Relaxed structures: Zr2TaSb

Superlattices of Zr2TaSb and Zr2TaBi were built with (001) interfaces. Each has n planes of Sb and then n of Bi, and n was varied. Indices refer to the conventional cell of the ordered crystal (P4/mmm). Each stands free: its atoms and lattice relaxed, so the two kinds of layer share one in-plane lattice. The two pure crystals are given unstrained, in the same structure.

Zr2TaSb (P4/mmm), relaxed in OFR2 (VASP):
{"group": "P4/mmm", "cell": {"a": 3.628, "c": 6.277}, "sites": [["Sb", "1d", 0.5, 0.5, 0.5], ["Ta", "1c", 0.5, 0.5, 0], ["Zr", "2g", 0, 0, 0.249]]}

Zr4Ta2BiSb (P4/mmm), 1 + 1 superlattice, relaxed in PBEsol (VASP):
{"group": "P4/mmm", "cell": {"a": 3.629, "c": 12.663}, "sites": [["Bi", "1c", 0.5, 0.5, 0], ["Sb", "1d", 0.5, 0.5, 0.5], ["Ta", "2h", 0.5, 0.5, 0.2538], ["Zr", "2g", 0, 0, 0.1316], ["Zr", "2g", 0, 0, 0.3761]]}

Zr4Ta2BiSb (P4/mmm), 1 + 1 superlattice, relaxed in OFR2 (VASP):
{"group": "P4/mmm", "cell": {"a": 3.641, "c": 12.701}, "sites": [["Bi", "1c", 0.5, 0.5, 0], ["Sb", "1d", 0.5, 0.5, 0.5], ["Ta", "2h", 0.5, 0.5, 0.2535], ["Zr", "2g", 0, 0, 0.131], ["Zr", "2g", 0, 0, 0.3761]]}

Zr4Ta2BiSb (P4/mmm), 2 + 2 superlattice, relaxed in r2SCAN (VASP):
{"group": "P4/mmm", "cell": {"a": 3.667, "c": 25.564}, "sites": [["Bi", "2h", 0.5, 0.5, 0.127], ["Sb", "2h", 0.5, 0.5, 0.3769], ["Ta", "1c", 0.5, 0.5, 0], ["Ta", "1d", 0.5, 0.5, 0.5], ["Ta", "2h", 0.5, 0.5, 0.2537], ["Zr", "2g", 0, 0, 0.0611], ["Zr", "2g", 0, 0, 0.1925], ["Zr", "2g", 0, 0, 0.3149], ["Zr", "2g", 0, 0, 0.4386]]}

Zr4Ta2BiSb (P4/mmm), 2 + 2 superlattice, relaxed in PBEsol (VASP):
{"group": "P4/mmm", "cell": {"a": 3.63, "c": 25.316}, "sites": [["Bi", "2h", 0.5, 0.5, 0.127], ["Sb", "2h", 0.5, 0.5, 0.377], ["Ta", "1c", 0.5, 0.5, 0], ["Ta", "1d", 0.5, 0.5, 0.5], ["Ta", "2h", 0.5, 0.5, 0.2539], ["Zr", "2g", 0, 0, 0.0609], ["Zr", "2g", 0, 0, 0.1929], ["Zr", "2g", 0, 0, 0.315], ["Zr", "2g", 0, 0, 0.4387]]}

Zr4Ta2BiSb (P4/mmm), 2 + 2 superlattice, relaxed in OFR2 (VASP):
{"group": "P4/mmm", "cell": {"a": 3.642, "c": 25.395}, "sites": [["Bi", "2h", 0.5, 0.5, 0.1269], ["Sb", "2h", 0.5, 0.5, 0.3769], ["Ta", "1c", 0.5, 0.5, 0], ["Ta", "1d", 0.5, 0.5, 0.5], ["Ta", "2h", 0.5, 0.5, 0.2536], ["Zr", "2g", 0, 0, 0.0611], ["Zr", "2g", 0, 0, 0.1925], ["Zr", "2g", 0, 0, 0.3148], ["Zr", "2g", 0, 0, 0.4386]]}

Zr2TaBi (P4/mmm), relaxed in PBEsol (VASP):
{"group": "P4/mmm", "cell": {"a": 3.641, "c": 6.419}, "sites": [["Bi", "1d", 0.5, 0.5, 0.5], ["Ta", "1c", 0.5, 0.5, 0], ["Zr", "2g", 0, 0, 0.2403]]}

Zr2TaBi (P4/mmm), relaxed in OFR2 (VASP):
{"group": "P4/mmm", "cell": {"a": 3.653, "c": 6.432}, "sites": [["Bi", "1d", 0.5, 0.5, 0.5], ["Ta", "1c", 0.5, 0.5, 0], ["Zr", "2g", 0, 0, 0.2413]]}
